Triclinic Al10Sb5PAs4 from first principles

This crystal was derived from Al5P3As2 (Imm2; itself made from AlP by substitution) by replacing 83.3% of the P by Sb in an ordered pattern.

Method
Structure relaxed by PBEsol in the program VASP. Also run on that structure: the hybrid HSE06@PBE (GPAW).

Computing times, on virtual CPUs of a shared server
Method | k-points | One run
PBEsol (VASP) | 3×3×3 | not given
r2SCAN (VASP) | 3×3×3 | not given
HSE06@PBE (GPAW) | 2×2×2 | 5.5 min on 4 CPUs
One run is the wall time to compute the 20-atom cell from scratch, at fixed geometry with those k-points, plus any analysis of its bands, orbitals and charges, which differs between methods.

The formation energy's elemental references include orthorhombic P.

Structure
The crystal is triclinic (P1). Its primitive cell in fractional coordinates:
a, b, c = 7.222, 7.223, 11.029 Å; α, β, γ = 83.76°, 109.12°, 109.36°
Al 0.0921 0.5081 0.1986
Al 0.592 0.0081 0.2025
Al 0.0069 0.9888 0.9957
Al 0.5136 0.4902 0.0041
Al 0.3867 0.012 0.7974
Al 0.8856 0.5048 0.7812
Al 0.2862 0.4865 0.6158
Al 0.8206 0.0228 0.6143
Al 0.1976 0.9931 0.3829
Al 0.7176 0.4865 0.4075
Sb 0.624 0.8756 0.9992
Sb 0.1202 0.3754 0.9914
Sb 0.4244 0.875 0.5982
Sb 0.3276 0.3762 0.405
Sb 0.8269 0.8747 0.4062
P 0.9261 0.3758 0.6025
As 0.0238 0.8734 0.7985
As 0.5274 0.376 0.8031
As 0.2225 0.8727 0.1912
As 0.7284 0.3742 0.2047

Properties
Property | Method and value
Band gap (eV) | PBEsol gives 0.95, HSE06@PBE gives 1.64
Formation energy (eV/atom) | PBEsol gives −0.256
Volume per atom (Å³) | PBEsol gives 25.64

In PBEsol the gap is direct in this ordered cell; the valence edge is mainly Sb p. The machine-learned potential PET-MAD-S 1.6 disagrees on the formation energy, giving −0.414 eV/atom.

Stability
At 0 K, the machine-learned potential PET-MAD-S 1.6 finds no imaginary vibration in a supercell of 80 atoms. Its PBEsol energy of mixing from Al5P3As2 and Al5Sb3As2 in the Imm2 structure is +10 meV/atom.